Relaxed structures: TiTaRe2

In TiTaRe2, one Ti atom in 8 was replaced by Nb or W. All runs used one cell of 32 atoms, in which the atoms and the lattice relaxed.

TiTaRe2 (Fm-3m), relaxed in PBE (VASP):
{"group": "Fm-3m", "cell": {"a": 6.325}, "sites": [["Re", "8c", 0.25, 0.25, 0.25], ["Ta", "4b", 0, 0, 0.5], ["Ti", "4a", 0, 0, 0]]}

Nb substituting for Ti in TiTaRe2 (Fm-3m), 1 in 8, relaxed in PBE (VASP):
{"group": "Fm-3m", "cell": {"a": 12.669}, "sites": [["Nb", "4a", 0, 0, 0], ["Re", "32f", 0.1251, 0.1251, 0.3749], ["Re", "32f", 0.1253, 0.1253, 0.1253], ["Ta", "8c", 0.25, 0.25, 0.25], ["Ta", "24e", 0, 0, 0.2513], ["Ti", "4b", 0, 0, 0.5], ["Ti", "24d", 0, 0.25, 0.25]]}

W substituting for Ti in TiTaRe2 (Fm-3m), 1 in 8, relaxed in PBE (VASP):
{"group": "Fm-3m", "cell": {"a": 12.653}, "sites": [["Re", "32f", 0.1245, 0.1245, 0.1245], ["Re", "32f", 0.1253, 0.1253, 0.3747], ["Ta", "8c", 0.25, 0.25, 0.25], ["Ta", "24e", 0, 0, 0.2512], ["Ti", "4b", 0, 0, 0.5], ["Ti", "24d", 0, 0.25, 0.25], ["W", "4a", 0, 0, 0]]}

W substituting for Ti in TiTaRe2 (Fm-3m), 1 in 8, relaxed in r2SCAN (VASP):
{"group": "Fm-3m", "cell": {"a": 12.604}, "sites": [["Re", "32f", 0.1242, 0.1242, 0.1242], ["Re", "32f", 0.1254, 0.1254, 0.3746], ["Ta", "8c", 0.25, 0.25, 0.25], ["Ta", "24e", 0, 0, 0.2512], ["Ti", "4b", 0, 0, 0.5], ["Ti", "24d", 0, 0.25, 0.25], ["W", "4a", 0, 0, 0]]}
